Relaxed structures: SnSi7C8

In SnSi7C8, every Sn atom was replaced by Ge, Zr, Hf or Pb. Each began in the structure of SnSi7C8, and the atoms and the lattice relaxed within its symmetry.

GeSi7C8 (Pm), relaxed in PBEsol (our DFT code):
{"group": "Pm", "cell": {"a": 5.361, "b": 3.096, "c": 10.143, "beta": 90.01}, "sites": [["C", "1a", 0.0002, 0, 0.002], ["C", "1a", 0.0002, 0, 0.5007], ["C", "1a", 0.3328, 0, 0.2484], ["C", "1a", 0.6756, 0, 0.7544], ["C", "1b", 0.1575, 0.5, 0.7524], ["C", "1b", 0.4996, 0.5, 0.0008], ["C", "1b", 0.5, 0.5, 0.4936], ["C", "1b", 0.834, 0.5, 0.2492], ["Ge", "1b", 0.5002, 0.5, 0.6875], ["Si", "1a", 0.0002, 0, 0.1878], ["Si", "1a", 0.3323, 0, 0.435], ["Si", "1a", 0.6679, 0, 0.94], ["Si", "1a", 0.9997, 0, 0.6887], ["Si", "1b", 0.1652, 0.5, 0.9394], ["Si", "1b", 0.4999, 0.5, 0.1876], ["Si", "1b", 0.8346, 0.5, 0.4365]]}

ZrSi7C8 (Pm), relaxed in PBEsol (our DFT code):
{"group": "Pm", "cell": {"a": 5.449, "b": 3.134, "c": 10.314, "beta": 90.56}, "sites": [["C", "1a", 0.0056, 0, 0.5003], ["C", "1a", 0.3318, 0, 0.2442], ["C", "1a", 0.6929, 0, 0.7661], ["C", "1a", 0.9977, 0, 0.005], ["C", "1b", 0.1351, 0.5, 0.761], ["C", "1b", 0.4959, 0.5, 0.0016], ["C", "1b", 0.5066, 0.5, 0.4773], ["C", "1b", 0.838, 0.5, 0.2471], ["Si", "1a", 0.0012, 0, 0.1871], ["Si", "1a", 0.3372, 0, 0.4284], ["Si", "1a", 0.6676, 0, 0.9448], ["Si", "1a", 0.9988, 0, 0.6905], ["Si", "1b", 0.1572, 0.5, 0.9428], ["Si", "1b", 0.5, 0.5, 0.1878], ["Si", "1b", 0.8394, 0.5, 0.4328], ["Zr", "1b", 0.4949, 0.5, 0.6871]]}

PbSi7C8 (Pm), relaxed in PBEsol (our DFT code):
{"group": "Pm", "cell": {"a": 5.467, "b": 3.147, "c": 10.376, "beta": 90.04}, "sites": [["C", "1a", 0.0002, 0, 0.5012], ["C", "1a", 0.0006, 0, 0.0063], ["C", "1a", 0.3306, 0, 0.2442], ["C", "1a", 0.7018, 0, 0.7701], ["C", "1b", 0.1342, 0.5, 0.7605], ["C", "1b", 0.4984, 0.5, 0.0031], ["C", "1b", 0.5002, 0.5, 0.4724], ["C", "1b", 0.8367, 0.5, 0.2473], ["Pb", "1b", 0.4991, 0.5, 0.6831], ["Si", "1a", 0.0011, 0, 0.1869], ["Si", "1a", 0.3289, 0, 0.426], ["Si", "1a", 0.6707, 0, 0.9468], ["Si", "1a", 0.9989, 0, 0.6931], ["Si", "1b", 0.1613, 0.5, 0.9441], ["Si", "1b", 0.4992, 0.5, 0.187], ["Si", "1b", 0.8379, 0.5, 0.4318]]}

PbSi7C8 (Pm), relaxed in LDA (CP2K):
{"group": "Pm", "cell": {"a": 5.413, "b": 3.118, "c": 10.263, "beta": 90.02}, "sites": [["C", "1a", 0.0002, 0, 0.5011], ["C", "1a", 0.0006, 0, 0.0059], ["C", "1a", 0.331, 0, 0.2447], ["C", "1a", 0.6985, 0, 0.7677], ["C", "1b", 0.1368, 0.5, 0.7592], ["C", "1b", 0.4988, 0.5, 0.0026], ["C", "1b", 0.4999, 0.5, 0.4758], ["C", "1b", 0.8363, 0.5, 0.2474], ["Pb", "1b", 0.4998, 0.5, 0.6848], ["Si", "1a", 0.001, 0, 0.187], ["Si", "1a", 0.3296, 0, 0.427], ["Si", "1a", 0.6708, 0, 0.9457], ["Si", "1a", 0.9984, 0, 0.6926], ["Si", "1b", 0.1616, 0.5, 0.9434], ["Si", "1b", 0.4994, 0.5, 0.1868], ["Si", "1b", 0.8372, 0.5, 0.4324]]}

GeSi7C8 (Pm), held on the lattice of SnSi7C8, relaxed in PBEsol (our DFT code):
{"group": "Pm", "cell": {"a": 5.439, "b": 3.134, "c": 10.295, "beta": 90.01}, "sites": [["C", "1a", 0.0001, 0, 0.0021], ["C", "1a", 0.0002, 0, 0.5006], ["C", "1a", 0.3325, 0, 0.2485], ["C", "1a", 0.6761, 0, 0.7544], ["C", "1b", 0.1578, 0.5, 0.7524], ["C", "1b", 0.4997, 0.5, 0.0008], ["C", "1b", 0.5, 0.5, 0.4936], ["C", "1b", 0.8337, 0.5, 0.2492], ["Ge", "1b", 0.5005, 0.5, 0.6876], ["Si", "1a", 0.0001, 0, 0.1877], ["Si", "1a", 0.3323, 0, 0.435], ["Si", "1a", 0.6681, 0, 0.9399], ["Si", "1a", 0.9997, 0, 0.6887], ["Si", "1b", 0.1653, 0.5, 0.9394], ["Si", "1b", 0.4997, 0.5, 0.1875], ["Si", "1b", 0.8343, 0.5, 0.4365]]}
